Crystal record: Pt6Se (R-3m)

This crystal was built from Pd6Te (R-3m) by replacing Te by Se, then replacing Pd by Pt.

Method
VASP relaxed the cell in r2SCAN, with PBE PAW potentials (Se, Pt), a 500 eV cutoff, Gaussian smearing of 0.1 eV. A copy was also relaxed with PBEsol (VASP) and the machine-learned potential SevenNet-0.

Computing times, on virtual CPUs of a shared Intel Xeon server
Method | k-points | One run
r2SCAN (VASP) | 9×9×9 | not given
r2SCAN (GPAW) | 9×9×9 | 5 min on 8 CPUs
PBEsol (VASP) | 9×9×9 | not given
MVS (VASP) | 9×9×9 | not given
SCAN (VASP) | 9×9×9 | not given
SevenNet-0 | n/a | under 1 s on 1 CPU
One run is the wall time to compute the 7-atom cell from scratch, at fixed geometry with those k-points, plus any analysis of its bands, orbitals and charges, which differs between methods.

A machine-learned potential finds that this structure, once disturbed, distorts and gains at least 39 meV per atom. The density of states is a broadened average over interpolated bands, and can be 20% or more from the value at the Fermi level itself.

Structure
The crystal is trigonal (R-3m). Its primitive cell in JSON:
{"lattice_angstrom": [[-3.8666, -2.2324, 0.0], [3.8666, -2.2324, 0.0], [1.2889, 2.2324, 6.4055]], "species": ["Pt", "Pt", "Pt", "Pt", "Pt", "Pt", "Se"], "fractional": [[0.2796, 0.1398, 0.4195], [0.7204, 0.8602, 0.5805], [0.581, 0.2905, 0.8715], [0.419, 0.7095, 0.1285], [0.8662, 0.4331, 0.2993], [0.1338, 0.5669, 0.7007], [0.0, 0.0, 0.0]]}

Stability
At 0 K, SevenNet-0 finds it unstable against strain. In r2SCAN it is unstable against its elements.

Properties
Property | r2SCAN | PBEsol | SevenNet-0
Formation energy (eV/atom) | 0.165 | 0.136 | 0.149
Volume per atom (Å³) | 15.80 | 15.44 | 16.51
Density of states at E_F (states/eV per atom) | 0.62 | 0.64 | n/a

It has no band gap in r2SCAN, and the states at the Fermi level are mainly Pt d.